Relaxed structures: MoRe

Hydrostatic pressure was applied to MoRe. The atoms and the lattice relaxed at each pressure.

MoRe (P3m1), at 4 GPa, relaxed in PBE (GPAW):
{"group": "P3m1", "cell": {"a": 2.765, "c": 9.214}, "sites": [["Mo", "1a", 0, 0, 0.4955], ["Mo", "1c", "2/3", "1/3", 0.7564], ["Re", "1a", 0, 0, 0.0056], ["Re", "1b", "1/3", "2/3", 0.2424]]}

MoRe (P3m1), at 8 GPa, relaxed in PBE (GPAW):
{"group": "P3m1", "cell": {"a": 2.755, "c": 9.159}, "sites": [["Mo", "1a", 0, 0, 0.4958], ["Mo", "1c", "2/3", "1/3", 0.7559], ["Re", "1a", 0, 0, 0.0052], ["Re", "1b", "1/3", "2/3", 0.243]]}

MoRe (P3m1), at 16 GPa, relaxed in PBE (GPAW):
{"group": "P3m1", "cell": {"a": 2.737, "c": 9.065}, "sites": [["Mo", "1a", 0, 0, 0.4962], ["Mo", "1c", "2/3", "1/3", 0.7552], ["Re", "1a", 0, 0, 0.0046], ["Re", "1b", "1/3", "2/3", 0.244]]}
